Relaxed structures: Ca2NF

Films of Ca2NF with (001) faces were cut to different thicknesses. Each has the bulk's composition, and bare surfaces. The in-plane lattice was held at the bulk's, and all atoms relaxed.

Ca2NF (Fd-3m), relaxed in r2SCAN+D3(BJ):
{"group": "Fd-3m", "origin": 2, "cell": {"a": 9.874}, "sites": [["Ca", "32e", 0.0101, 0.0101, 0.2399], ["F", "16d", 0, 0, 0.5], ["N", "16c", 0, 0, 0]]}

The (001) surface of Ca2NF (Fd-3m), 4.9 Å film, relaxed in HSE06:
16
Lattice="7.0473 0 0 0 7.0473 0 0 0 15.6728" pbc="T T F"
Ca 3.524 1.966 6.599
Ca 3.524 5.082 6.599
F 1.922 0 6.675
F 5.125 0 6.675
Ca 0 1.969 6.656
N 1.809 3.524 6.705
N 5.238 3.524 6.705
Ca 0 5.078 6.656
F 3.524 1.601 8.997
N 0 1.715 8.968
Ca 1.555 3.524 9.017
Ca 5.493 3.524 9.017
N 0 5.333 8.968
F 3.524 5.446 8.997
Ca 1.558 0 9.074
Ca 5.489 0 9.074

The (001) surface of Ca2NF (Fd-3m), 4.9 Å film, relaxed in PBEsol:
16
Lattice="6.9821 0 0 0 6.9821 0 0 0 15.6728" pbc="T T F"
Ca 3.491 1.937 6.613
Ca 3.491 5.045 6.613
F 1.891 0 6.692
F 5.091 0 6.692
Ca 0 1.936 6.661
N 1.793 3.491 6.725
N 5.189 3.491 6.725
Ca 0 5.046 6.661
N 0 1.698 8.948
N 0 5.284 8.948
F 3.491 1.6 8.981
Ca 1.555 3.491 9.011
Ca 5.427 3.491 9.011
F 3.491 5.382 8.981
Ca 1.554 0 9.06
Ca 5.428 0 9.06

The (001) surface of Ca2NF (Fd-3m), 4.9 Å film, relaxed in r2SCAN:
16
Lattice="7.0218 0 0 0 7.0218 0 0 0 15.6728" pbc="T T F"
Ca 3.511 1.947 6.594
Ca 3.511 5.075 6.594
F 1.905 0 6.694
F 5.117 0 6.694
Ca 0 1.947 6.655
N 1.802 3.511 6.71
N 5.22 3.511 6.71
Ca 0 5.075 6.655
F 3.511 1.606 8.979
N 0 1.709 8.963
Ca 1.564 3.511 9.017
Ca 5.458 3.511 9.017
N 0 5.313 8.963
F 3.511 5.415 8.979
Ca 1.564 0 9.078
Ca 5.458 0 9.078

The (001) surface of Ca2NF (Fd-3m), 4.9 Å film, relaxed in r2SCAN+D3(BJ):
16
Lattice="6.9824 0 0 0 6.9824 0 0 0 15.6728" pbc="T T F"
Ca 3.491 1.931 6.586
Ca 3.491 5.051 6.586
F 1.885 0 6.693
F 5.097 0 6.693
Ca 0 1.927 6.657
N 1.792 3.491 6.706
N 5.191 3.491 6.706
Ca 0 5.055 6.657
F 3.491 1.606 8.98
N 0 1.7 8.967
Ca 1.564 3.491 9.016
Ca 5.418 3.491 9.016
N 0 5.283 8.967
F 3.491 5.376 8.98
Ca 1.56 0 9.087
Ca 5.422 0 9.087

The (001) surface of Ca2NF (Fd-3m), 7.4 Å film, relaxed in HSE06:
24
Lattice="7.0473 0 0 0 7.0473 0 0 0 18.1412" pbc="T T F"
Ca 3.524 1.975 6.548
Ca 3.524 5.072 6.548
F 1.949 0 6.67
F 5.098 0 6.67
Ca 0 1.975 6.698
N 1.808 3.524 6.677
N 5.24 3.524 6.677
Ca 0 5.073 6.698
Ca 1.612 3.524 9.023
Ca 5.436 3.524 9.023
Ca 1.612 0 9.118
Ca 5.436 0 9.118
N 0 1.762 9.071
F 3.524 1.762 9.071
N 0 5.285 9.071
F 3.524 5.285 9.071
Ca 0 1.549 11.443
Ca 0 5.498 11.443
N 1.808 0 11.464
N 5.24 0 11.464
F 1.949 3.524 11.471
F 5.098 3.524 11.471
Ca 3.524 1.548 11.593
Ca 3.524 5.499 11.593

The (001) surface of Ca2NF (Fd-3m), 7.4 Å film, relaxed in PBEsol:
24
Lattice="6.9821 0 0 0 6.9821 0 0 0 18.1412" pbc="T T F"
Ca 3.491 1.946 6.574
Ca 3.491 5.036 6.574
F 1.913 0 6.681
F 5.069 0 6.681
Ca 0 1.94 6.715
N 1.791 3.491 6.71
N 5.191 3.491 6.71
Ca 0 5.042 6.715
Ca 1.607 3.491 9.029
Ca 5.375 3.491 9.029
Ca 1.607 0 9.112
Ca 5.375 0 9.112
N 0 1.746 9.071
F 3.491 1.746 9.071
N 0 5.237 9.071
F 3.491 5.237 9.071
N 1.791 0 11.432
N 5.191 0 11.432
Ca 0 1.551 11.426
Ca 0 5.431 11.426
F 1.913 3.491 11.46
F 5.069 3.491 11.46
Ca 3.491 1.545 11.568
Ca 3.491 5.437 11.568

The (001) surface of Ca2NF (Fd-3m), 7.4 Å film, relaxed in r2SCAN:
24
Lattice="7.0218 0 0 0 7.0218 0 0 0 18.1412" pbc="T T F"
Ca 3.511 1.956 6.552
Ca 3.511 5.066 6.552
F 1.931 0 6.685
F 5.09 0 6.685
Ca 0 1.952 6.698
N 1.801 3.511 6.687
N 5.22 3.511 6.687
Ca 0 5.07 6.698
Ca 1.617 3.511 9.024
Ca 5.405 3.511 9.024
Ca 1.617 0 9.117
Ca 5.405 0 9.117
N 0 1.755 9.071
F 3.511 1.755 9.071
N 0 5.266 9.071
F 3.511 5.266 9.071
Ca 0 1.559 11.443
Ca 0 5.462 11.443
N 1.801 0 11.455
N 5.22 0 11.455
F 1.931 3.511 11.457
F 5.09 3.511 11.457
Ca 3.511 1.555 11.589
Ca 3.511 5.467 11.589

The (001) surface of Ca2NF (Fd-3m), 7.4 Å film, relaxed in r2SCAN+D3(BJ):
24
Lattice="6.9824 0 0 0 6.9824 0 0 0 18.1412" pbc="T T F"
Ca 3.491 1.94 6.549
Ca 3.491 5.043 6.549
F 1.908 0 6.683
F 5.074 0 6.683
Ca 0 1.931 6.7
N 1.791 3.491 6.686
N 5.191 3.491 6.686
Ca 0 5.052 6.7
Ca 1.613 3.491 9.021
Ca 5.37 3.491 9.021
Ca 1.613 0 9.12
Ca 5.37 0 9.12
N 0 1.746 9.071
F 3.491 1.746 9.071
N 0 5.237 9.071
F 3.491 5.237 9.071
Ca 0 1.56 11.442
Ca 0 5.422 11.442
N 1.791 0 11.455
N 5.191 0 11.455
F 1.908 3.491 11.458
F 5.074 3.491 11.458
Ca 3.491 1.552 11.593
Ca 3.491 5.431 11.593

The (001) surface of Ca2NF (Fd-3m), 9.9 Å film, relaxed in HSE06:
32
Lattice="7.0473 0 0 0 7.0473 0 0 0 20.6097" pbc="T T F"
Ca 3.524 1.972 6.544
Ca 3.524 5.075 6.544
F 1.952 0 6.679
F 5.095 0 6.679
Ca 0 1.967 6.683
N 1.806 3.524 6.665
N 5.241 3.524 6.665
Ca 0 5.08 6.683
Ca 1.601 3.524 8.993
Ca 5.446 3.524 8.993
N 0 1.759 9.051
F 3.524 1.776 9.062
N 0 5.288 9.051
F 3.524 5.271 9.062
Ca 1.6 0 9.15
Ca 5.447 0 9.15
Ca 0 1.6 11.459
F 1.776 3.524 11.548
F 5.271 3.524 11.548
Ca 0 5.447 11.459
N 1.759 0 11.559
N 5.288 0 11.559
Ca 3.524 1.601 11.617
Ca 3.524 5.446 11.617
Ca 1.967 0 13.927
Ca 5.08 0 13.927
N 3.524 1.806 13.945
F 0 1.952 13.93
F 0 5.095 13.93
N 3.524 5.241 13.945
Ca 1.972 3.524 14.066
Ca 5.075 3.524 14.066

The (001) surface of Ca2NF (Fd-3m), 9.9 Å film, relaxed in PBEsol:
32
Lattice="6.9821 0 0 0 6.9821 0 0 0 20.6097" pbc="T T F"
Ca 3.491 1.943 6.585
Ca 3.491 5.04 6.585
F 1.912 0 6.703
F 5.07 0 6.703
Ca 0 1.932 6.711
N 1.789 3.491 6.711
N 5.193 3.491 6.711
Ca 0 5.05 6.711
Ca 1.597 3.491 9.012
Ca 5.385 3.491 9.012
N 0 1.742 9.063
F 3.491 1.752 9.059
N 0 5.24 9.063
F 3.491 5.23 9.059
Ca 1.597 0 9.154
Ca 5.385 0 9.154
N 1.742 0 11.547
N 5.24 0 11.547
Ca 0 1.597 11.455
Ca 0 5.385 11.455
Ca 3.491 1.597 11.598
F 1.752 3.491 11.551
F 5.23 3.491 11.551
Ca 3.491 5.385 11.598
Ca 1.932 0 13.898
Ca 5.05 0 13.898
N 3.491 1.789 13.899
F 0 1.912 13.907
F 0 5.07 13.907
N 3.491 5.193 13.899
Ca 1.943 3.491 14.025
Ca 5.04 3.491 14.025

The (001) surface of Ca2NF (Fd-3m), 9.9 Å film, relaxed in r2SCAN:
32
Lattice="7.0218 0 0 0 7.0218 0 0 0 20.6097" pbc="T T F"
Ca 3.511 1.953 6.553
Ca 3.511 5.069 6.553
F 1.933 0 6.697
F 5.089 0 6.697
Ca 0 1.944 6.687
N 1.8 3.511 6.68
N 5.222 3.511 6.68
Ca 0 5.078 6.687
Ca 1.606 3.511 9.001
Ca 5.415 3.511 9.001
Ca 1.606 0 9.15
Ca 5.416 0 9.15
N 0 1.754 9.054
F 3.511 1.767 9.058
N 0 5.268 9.054
F 3.511 5.255 9.058
Ca 0 1.606 11.46
Ca 0 5.416 11.46
N 1.754 0 11.555
N 5.268 0 11.555
Ca 3.511 1.606 11.609
F 1.767 3.511 11.552
F 5.255 3.511 11.552
Ca 3.511 5.415 11.609
Ca 1.944 0 13.923
Ca 5.078 0 13.923
N 3.511 1.8 13.93
F 0 1.933 13.913
F 0 5.089 13.913
N 3.511 5.222 13.93
Ca 1.953 3.511 14.056
Ca 5.069 3.511 14.056

The (001) surface of Ca2NF (Fd-3m), 9.9 Å film, relaxed in r2SCAN+D3(BJ):
32
Lattice="6.9824 0 0 0 6.9824 0 0 0 20.6097" pbc="T T F"
Ca 3.491 1.937 6.555
Ca 3.491 5.046 6.555
F 1.909 0 6.699
F 5.073 0 6.699
Ca 0 1.924 6.694
N 1.79 3.491 6.685
N 5.193 3.491 6.685
Ca 0 5.058 6.694
Ca 1.603 3.491 9.003
Ca 5.379 3.491 9.003
N 0 1.744 9.059
F 3.491 1.754 9.059
N 0 5.238 9.059
F 3.491 5.228 9.059
Ca 1.603 0 9.154
Ca 5.379 0 9.154
Ca 0 1.603 11.456
Ca 0 5.379 11.456
N 1.744 0 11.551
N 5.238 0 11.551
Ca 3.491 1.603 11.607
F 1.754 3.491 11.551
F 5.228 3.491 11.551
Ca 3.491 5.379 11.607
Ca 1.924 0 13.916
Ca 5.058 0 13.916
N 3.491 1.79 13.925
F 0 1.909 13.91
F 0 5.073 13.91
N 3.491 5.193 13.925
Ca 1.937 3.491 14.054
Ca 5.046 3.491 14.054

The (001) surface of Ca2NF (Fd-3m), 12.3 Å film, relaxed in HSE06:
40
Lattice="7.0473 0 0 0 7.0473 0 0 0 23.0781" pbc="T T F"
Ca 3.524 1.973 6.532
Ca 3.524 5.075 6.532
F 1.955 0 6.666
F 5.092 0 6.666
Ca 0 1.967 6.671
N 1.806 3.524 6.654
N 5.241 3.524 6.654
Ca 0 5.08 6.671
N 0 1.758 9.038
Ca 1.605 3.524 8.982
Ca 5.442 3.524 8.982
N 0 5.29 9.038
Ca 1.61 0 9.134
Ca 5.437 0 9.134
F 3.524 1.78 9.052
F 3.524 5.268 9.052
Ca 0 1.591 11.422
Ca 0 5.457 11.422
N 1.762 0 11.539
N 5.285 0 11.539
F 1.762 3.524 11.539
F 5.285 3.524 11.539
Ca 3.524 1.591 11.656
Ca 3.524 5.457 11.656
Ca 1.913 0 13.944
Ca 5.134 0 13.944
F 0 1.78 14.026
N 3.524 1.758 14.04
F 0 5.268 14.026
N 3.524 5.29 14.04
Ca 1.918 3.524 14.096
Ca 5.129 3.524 14.096
F 1.569 0 16.413
F 5.479 0 16.413
Ca 3.524 1.967 16.407
N 1.717 3.524 16.425
N 5.33 3.524 16.425
Ca 3.524 5.08 16.407
Ca 0 1.973 16.546
Ca 0 5.075 16.546

The (001) surface of Ca2NF (Fd-3m), 12.3 Å film, relaxed in PBEsol:
40
Lattice="6.9821 0 0 0 6.9821 0 0 0 23.0781" pbc="T T F"
Ca 3.491 1.943 6.582
Ca 3.491 5.039 6.582
F 1.914 0 6.699
F 5.068 0 6.699
Ca 0 1.933 6.711
N 1.789 3.491 6.709
N 5.193 3.491 6.709
Ca 0 5.05 6.711
Ca 1.602 3.491 9.012
Ca 5.38 3.491 9.012
Ca 1.607 0 9.149
Ca 5.375 0 9.149
N 0 1.74 9.062
F 3.491 1.753 9.061
N 0 5.242 9.062
F 3.491 5.229 9.061
Ca 0 1.588 11.43
Ca 0 5.394 11.43
N 1.746 0 11.539
N 5.237 0 11.539
F 1.746 3.491 11.539
F 5.237 3.491 11.539
Ca 3.491 1.588 11.648
Ca 3.491 5.394 11.648
Ca 1.884 0 13.929
Ca 5.098 0 13.929
N 3.491 1.74 14.016
F 0 1.753 14.017
F 0 5.229 14.017
N 3.491 5.242 14.016
Ca 1.889 3.491 14.066
Ca 5.093 3.491 14.066
F 1.577 0 16.379
F 5.405 0 16.379
Ca 3.491 1.933 16.367
N 1.702 3.491 16.369
N 5.28 3.491 16.369
Ca 3.491 5.05 16.367
Ca 0 1.943 16.497
Ca 0 5.039 16.497

The (001) surface of Ca2NF (Fd-3m), 12.3 Å film, relaxed in r2SCAN:
40
Lattice="7.0218 0 0 0 7.0218 0 0 0 23.0781" pbc="T T F"
Ca 3.511 1.953 6.545
Ca 3.511 5.068 6.545
F 1.935 0 6.688
F 5.087 0 6.688
Ca 0 1.945 6.68
N 1.8 3.511 6.672
N 5.222 3.511 6.672
Ca 0 5.077 6.68
N 0 1.752 9.047
Ca 1.61 3.511 8.994
Ca 5.411 3.511 8.994
N 0 5.27 9.047
Ca 1.616 0 9.137
Ca 5.406 0 9.137
F 3.511 1.769 9.052
F 3.511 5.253 9.052
Ca 0 1.597 11.429
Ca 0 5.425 11.429
N 1.755 0 11.539
N 5.266 0 11.539
F 1.755 3.511 11.539
F 5.266 3.511 11.539
Ca 3.511 1.597 11.649
Ca 3.511 5.425 11.649
Ca 1.895 0 13.941
Ca 5.126 0 13.941
F 0 1.769 14.026
N 3.511 1.752 14.031
F 0 5.253 14.026
N 3.511 5.27 14.031
Ca 1.9 3.511 14.084
Ca 5.121 3.511 14.084
F 1.576 0 16.39
F 5.446 0 16.39
Ca 3.511 1.945 16.398
N 1.711 3.511 16.406
N 5.311 3.511 16.406
Ca 3.511 5.077 16.398
Ca 0 1.953 16.533
Ca 0 5.068 16.533

The (001) surface of Ca2NF (Fd-3m), 12.3 Å film, relaxed in r2SCAN+D3(BJ):
40
Lattice="6.9824 0 0 0 6.9824 0 0 0 23.0781" pbc="T T F"
Ca 3.491 1.937 6.554
Ca 3.491 5.045 6.554
F 1.911 0 6.695
F 5.072 0 6.695
Ca 0 1.925 6.692
N 1.79 3.491 6.684
N 5.193 3.491 6.684
Ca 0 5.058 6.692
Ca 1.607 3.491 9.003
Ca 5.376 3.491 9.003
Ca 1.612 0 9.148
Ca 5.371 0 9.148
N 0 1.743 9.057
F 3.491 1.756 9.059
N 0 5.24 9.057
F 3.491 5.226 9.059
Ca 0 1.595 11.431
Ca 0 5.388 11.431
N 1.746 0 11.539
N 5.237 0 11.539
F 1.746 3.491 11.539
F 5.237 3.491 11.539
Ca 3.491 1.595 11.647
Ca 3.491 5.388 11.647
Ca 1.88 0 13.931
Ca 5.103 0 13.931
N 3.491 1.743 14.021
F 0 1.756 14.019
F 0 5.226 14.019
N 3.491 5.24 14.021
Ca 1.885 3.491 14.075
Ca 5.098 3.491 14.075
F 1.58 0 16.383
F 5.402 0 16.383
Ca 3.491 1.925 16.386
N 1.702 3.491 16.394
N 5.281 3.491 16.394
Ca 3.491 5.058 16.386
Ca 0 1.937 16.524
Ca 0 5.045 16.524
